Crystal record: NbPdSi (Imma)

This crystal was modelled from NbNiSi (Pnma) by relaxing it anew from a structure of space group Imma, then replacing Ni by Pd.

We optimised the atoms and lattice with plane-wave r2SCAN in VASP, keeping the symmetry. For comparison we relaxed it with PBEsol (VASP) and the machine-learned potential MACE-MPA-0.

Computing times, on virtual CPUs of a shared Intel Xeon server
Method | k-points | One run
r2SCAN (VASP) | 11×11×11 | not given
r2SCAN (GPAW) | 11×11×11 | 8.1 min on 8 CPUs
PBEsol (VASP) | 11×11×11 | not given
MACE-MPA-0 | n/a | under 1 s on 1 CPU
One run is the wall time to compute the 6-atom cell from scratch, at fixed geometry with those k-points, plus any analysis of its bands, orbitals and charges, which differs between methods.

The density of states is a broadened average over interpolated bands, and can be 20% or more from the value at the Fermi level itself.

data_NbPdSi
_symmetry_space_group_name_H-M 'Imma'
_symmetry_Int_Tables_number 74
_cell_length_a 5.075
_cell_length_b 5.093
_cell_length_c 6.879
_cell_angle_alpha 90
_cell_angle_beta 90
_cell_angle_gamma 90
loop_
_atom_site_label
_atom_site_fract_x
_atom_site_fract_y
_atom_site_fract_z
Si1 0.25 0.25 0.75
Pd1 0 0 0.5
Nb1 0 0.25 0.1145

Formation energy (eV/atom): r2SCAN gives −0.524, PBEsol gives −0.589, MACE-MPA-0 gives −0.506
Volume per atom (Å³): r2SCAN gives 14.82, PBEsol gives 14.58, MACE-MPA-0 gives 14.96
Bulk modulus (GPa): MACE-MPA-0 gives 240
Density of states at E_F (states/eV per atom): r2SCAN gives 0.55, PBEsol gives 0.55

It has no band gap in r2SCAN, and the states at the Fermi level are mainly Nb d and Pd d.

A sample of this composition has been made, with a cell that fits Pnma (Valldor et al., 2006).

At 0 K, MACE-MPA-0 finds a vibration that is very soft or unstable.